Relaxed structures: GeAs2Te4

In GeAs2Te4, a fraction x of the Ge atoms was replaced by Pb. Every composition used one cell of 14 atoms with 2 of these sites, and the atoms and the lattice relaxed.

GeAs2Te4 (Cm), relaxed in r2SCAN+rVV10 (VASP):
{"group": "Cm", "cell": {"a": 7.081, "b": 4.076, "c": 13.773, "beta": 99.73}, "sites": [["As", "2a", 0.0006, 0, 0.9988], ["As", "2a", 0.4255, 0, 0.2688], ["Ge", "2a", 0.0731, 0.5, 0.7216], ["Te", "2a", 0.127, 0, 0.3845], ["Te", "2a", 0.2096, 0.5, 0.132], ["Te", "2a", 0.294, 0, 0.8811], ["Te", "2a", 0.3703, 0.5, 0.6132]]}

GeAs2Te4 (Cm), relaxed in rev-vdW-DF2 (VASP):
{"group": "Cm", "cell": {"a": 7.142, "b": 4.118, "c": 13.534, "beta": 100.07}, "sites": [["As", "2a", 0.4256, 0, 0.2749], ["As", "2a", 0.4984, 0.5, 0.9994], ["Ge", "2a", 0.0724, 0.5, 0.7163], ["Te", "2a", 0.131, 0, 0.3931], ["Te", "2a", 0.2112, 0.5, 0.1339], ["Te", "2a", 0.2927, 0, 0.8785], ["Te", "2a", 0.3687, 0.5, 0.6039]]}

PbGeAs4Te8 (Cm), relaxed in rev-vdW-DF2 (VASP):
{"group": "Cm", "cell": {"a": 27.195, "b": 4.166, "c": 7.238, "beta": 94.97}, "sites": [["As", "2a", 0.0019, 0, 0.9979], ["As", "2a", 0.3592, 0, 0.7824], ["As", "2a", 0.3647, 0.5, 0.289], ["As", "2a", 0.4904, 0, 0.4882], ["Ge", "2a", 0.1492, 0, 0.7277], ["Pb", "2a", 0.1403, 0.5, 0.2138], ["Te", "2a", 0.0536, 0, 0.3569], ["Te", "2a", 0.0572, 0.5, 0.8419], ["Te", "2a", 0.2032, 0.5, 0.5849], ["Te", "2a", 0.2074, 0, 0.0608], ["Te", "2a", 0.3048, 0.5, 0.9369], ["Te", "2a", 0.3052, 0, 0.434], ["Te", "2a", 0.4307, 0.5, 0.6433], ["Te", "2a", 0.4321, 0, 0.1423]]}

PbAs2Te4 (Cm), relaxed in r2SCAN+rVV10 (VASP):
{"group": "Cm", "cell": {"a": 7.254, "b": 4.186, "c": 14.017, "beta": 99.92}, "sites": [["As", "2a", 0.0008, 0, 0.0143], ["As", "2a", 0.4229, 0, 0.2727], ["Pb", "2a", 0.0724, 0.5, 0.7109], ["Te", "2a", 0.1276, 0, 0.382], ["Te", "2a", 0.2127, 0.5, 0.1376], ["Te", "2a", 0.3, 0, 0.8998], ["Te", "2a", 0.3635, 0.5, 0.5827]]}

PbAs2Te4 (Cm), relaxed in rev-vdW-DF2 (VASP):
{"group": "Cm", "cell": {"a": 7.31, "b": 4.222, "c": 13.772, "beta": 100.23}, "sites": [["As", "2a", 0.0738, 0.5, 0.723], ["As", "2a", 0.4978, 0.5, 0.9866], ["Pb", "2a", 0.4294, 0, 0.2895], ["Te", "2a", 0.1403, 0, 0.423], ["Te", "2a", 0.2018, 0.5, 0.1046], ["Te", "2a", 0.2873, 0, 0.8621], ["Te", "2a", 0.3697, 0.5, 0.6112]]}
